Crystal record: Cd4Sn2SiGeO12 (R-3)

This crystal was derived from Zn2SnGeO6 (R3; itself made from ZnSnO3 by substitution) by replacing 50% of the Ge by Si in an ordered pattern, then replacing Zn by Cd.

Our DFT code relaxed the cell in PBE, with our DFT code's soft PAW datasets, plane waves to 420 eV, Gaussian smearing of 0.02 eV. That geometry also served for the hybrid HSE06@PBE (GPAW). A copy was also relaxed with the machine-learned potential MACE-MPA-0.

Computing times, on virtual CPUs of a shared Intel Xeon (Granite Rapids) server
Method | k-points | One run
PBE (our DFT code) | 4×4×4 | 78 s on 1 CPU
r2SCAN+rVV10 (our DFT code) | 4×4×4 | 49 s on 1 CPU
HSE06@PBE (GPAW) | 2×2×2 | not given
MACE-MPA-0 | n/a | 1.1 s on 1 CPU
One run is the wall time to compute the 20-atom cell from scratch, at fixed geometry with those k-points, plus any analysis of its bands, orbitals and charges, which differs between methods.

Property | Method and value
Band gap (eV) | PBE gives 0.89, HSE06@PBE gives 2.46
Formation energy (eV/atom) | PBE gives −1.461, MACE-MPA-0 gives −1.640
Volume per atom (Å³) | PBE gives 11.39, MACE-MPA-0 gives 11.35
Bulk modulus (GPa) | MACE-MPA-0 gives 173
Harmonic-mean electron mass (m_e) | PBE gives 0.164
Harmonic-mean hole mass (m_e) | PBE gives 2.19

In PBE the gap is direct; the valence edge is mainly O p; the conduction edge is mainly O s and Cd s.

At 0 K, MACE-MPA-0 finds no imaginary vibration in a supercell of 80 atoms.

data_Cd4Sn2SiGeO12
_symmetry_space_group_name_H-M 'R-3'
_symmetry_Int_Tables_number 148
_cell_length_a 5.431
_cell_length_b 5.431
_cell_length_c 26.759
_cell_angle_alpha 90
_cell_angle_beta 90
_cell_angle_gamma 120
loop_
_atom_site_label
_atom_site_fract_x
_atom_site_fract_y
_atom_site_fract_z
O1 0.304 0.2449 0.039
O2 0.016 0.4121 0.1252
Cd1 0 0 0.123
Cd2 0 0 0.3772
Si1 0 0 0
Ge1 0 0 0.5
Sn1 0 0 0.2524